Computed properties of MnPdCoNi5 (Pmm2)

This crystal was derived from MnFeCoNi5 (Pmm2; itself made from Ni3Fe by substitution) by replacing Fe by Pd.

How was it computed?
PBEsol: plane-wave DFT (VASP), gave the structure
MACE-MPA-0: machine-learned potential, relaxed for itself
r2SCAN: meta-GGA DFT (VASP), at the PBEsol geometry

Computing times, on virtual CPUs of a shared server
Method | k-points | One run
PBEsol (VASP) | 10×10×5 | 2.9 min on 6 CPUs
r2SCAN (VASP) | 10×10×5 | 6.1 min on 12 CPUs
MACE-MPA-0 | n/a | under 1 s on 1 CPU
One run is the wall time to compute the 8-atom cell from scratch, at fixed geometry with those k-points, plus any analysis of its bands, orbitals and charges, which differs between methods.

The density of states is a broadened average over interpolated bands, and can be 20% or more from the value at the Fermi level itself. The formation energy's elemental references include antiferromagnetic fcc Mn. Bulk MnPdCoNi5 was computed with parallel spins. At its relaxed geometry under PBEsol, one antiparallel start ends about 25 meV per magnetic atom higher, and no other order was tried.

Where are the atoms?
Orthorhombic, Pmm2 (No. 25), with a = 3.542 Å, b = 3.557 Å, c = 7.097 Å
Mn 1a (0, 0, 0.999)
Pd 1a (0, 0, 0.499)
Co 1c (1/2, 0, 0.245)
Ni 1b (0, 1/2, 0.243), 1d (1/2, 1/2, 0.001), 1c (1/2, 0, 0.758), 1b (0, 1/2, 0.757), 1d (1/2, 1/2, 0.498)

What does the calculation predict?
Formation energy (eV/atom): PBEsol gives 0.011, MACE-MPA-0 gives −0.006
Spin moment per atom (μB): PBEsol gives 1.00, r2SCAN gives 1.15
Volume per atom (Å³): PBEsol gives 11.18, MACE-MPA-0 gives 11.80
Bulk modulus (GPa): MACE-MPA-0 gives 181
Density of states at E_F (states/eV per atom): PBEsol gives 1.37, r2SCAN gives 0.82

It has no band gap in PBEsol.

What is known of its stability?
At 0 K, MACE-MPA-0 finds no imaginary vibration in a supercell of 32 atoms.